Relaxed structures: MnNi5Cu2

Hydrostatic pressure was applied to MnNi5Cu2. The atoms and the lattice relaxed at each pressure.

MnNi5Cu2 (I4/mmm), at 4 GPa, spin-polarized, relaxed in PBEsol (VASP):
{"group": "I4/mmm", "cell": {"a": 3.503, "c": 13.795}, "sites": [["Cu", "4e", 0, 0, 0.2506], ["Mn", "2a", 0, 0, 0], ["Ni", "2b", 0, 0, 0.5], ["Ni", "8g", 0, 0.5, 0.1233]]}

MnNi5Cu2 (I4/mmm), at 8 GPa, spin-polarized, relaxed in PBEsol (VASP):
{"group": "I4/mmm", "cell": {"a": 3.482, "c": 13.705}, "sites": [["Cu", "4e", 0, 0, 0.2506], ["Mn", "2a", 0, 0, 0], ["Ni", "2b", 0, 0, 0.5], ["Ni", "8g", 0, 0.5, 0.1232]]}

MnNi5Cu2 (I4/mmm), at 12 GPa, spin-polarized, relaxed in PBEsol (VASP):
{"group": "I4/mmm", "cell": {"a": 3.462, "c": 13.62}, "sites": [["Cu", "4e", 0, 0, 0.2505], ["Mn", "2a", 0, 0, 0], ["Ni", "2b", 0, 0, 0.5], ["Ni", "8g", 0, 0.5, 0.1231]]}
